Relaxed structures: Co3PdSi4

A uniaxial stress strained Co3PdSi4 along [0001]. Positive strain is tensile. Indices refer to the conventional cell of the ordered crystal (R3). On the cubic axes of the simpler crystal in which Co and Pd aren't told apart, [0001] is of the type <111>. The atoms and the rest of the lattice relaxed, so that the only stress is the imposed one.

Co3PdSi4 (R3), +0.5% uniaxial strain along [0001], relaxed in PBE (VASP):
{"group": "R3", "cell": {"a": 6.379, "c": 7.997}, "sites": [["Co", "9b", 0.0969, 0.695, 0.5512], ["Pd", "3a", 0, 0, 0.3569], ["Si", "3a", 0, 0, 0.6686], ["Si", "9b", 0.0295, 0.2628, 0.107]]}

Co3PdSi4 (R3), +0.5% uniaxial strain along [0001], relaxed in r2SCAN (VASP):
{"group": "R3", "cell": {"a": 6.316, "c": 7.926}, "sites": [["Co", "9b", 0.0978, 0.6962, 0.5514], ["Pd", "3a", 0, 0, 0.3561], ["Si", "3a", 0, 0, 0.6683], ["Si", "9b", 0.0286, 0.2623, 0.1071]]}

Co3PdSi4 (R3), +1% uniaxial strain along [0001], relaxed in PBE (VASP):
{"group": "R3", "cell": {"a": 6.369, "c": 8.037}, "sites": [["Co", "9b", 0.0971, 0.6951, 0.5512], ["Pd", "3a", 0, 0, 0.3569], ["Si", "3a", 0, 0, 0.6684], ["Si", "9b", 0.0295, 0.2625, 0.107]]}

Co3PdSi4 (R3), +1% uniaxial strain along [0001], relaxed in r2SCAN (VASP):
{"group": "R3", "cell": {"a": 6.306, "c": 7.966}, "sites": [["Co", "9b", 0.098, 0.6962, 0.5515], ["Pd", "3a", 0, 0, 0.3562], ["Si", "3a", 0, 0, 0.6681], ["Si", "9b", 0.0286, 0.262, 0.1071]]}

Co3PdSi4 (R3), +1.5% uniaxial strain along [0001], relaxed in PBE (VASP):
{"group": "R3", "cell": {"a": 6.36, "c": 8.076}, "sites": [["Co", "9b", 0.0974, 0.6952, 0.5513], ["Pd", "3a", 0, 0, 0.3568], ["Si", "3a", 0, 0, 0.6682], ["Si", "9b", 0.0295, 0.2623, 0.107]]}

Co3PdSi4 (R3), +1.5% uniaxial strain along [0001], relaxed in r2SCAN (VASP):
{"group": "R3", "cell": {"a": 6.296, "c": 8.005}, "sites": [["Co", "9b", 0.0983, 0.6963, 0.5516], ["Pd", "3a", 0, 0, 0.3562], ["Si", "3a", 0, 0, 0.6679], ["Si", "9b", 0.0286, 0.2617, 0.1071]]}

Co3PdSi4 (R3), +1.5% uniaxial strain along [0001], other dimensions held, relaxed in PBE (VASP):
{"group": "R3", "cell": {"a": 6.389, "c": 8.076}, "sites": [["Co", "9b", 0.0968, 0.6941, 0.551], ["Pd", "3a", 0, 0, 0.3575], ["Si", "3a", 0, 0, 0.6686], ["Si", "9b", 0.0297, 0.2624, 0.1069]]}

Co3PdSi4 (R3), +1.5% uniaxial strain along [0001], other dimensions held, relaxed in r2SCAN (VASP):
{"group": "R3", "cell": {"a": 6.326, "c": 8.005}, "sites": [["Co", "9b", 0.0978, 0.6955, 0.5514], ["Pd", "3a", 0, 0, 0.3567], ["Si", "3a", 0, 0, 0.6683], ["Si", "9b", 0.0288, 0.2619, 0.107]]}
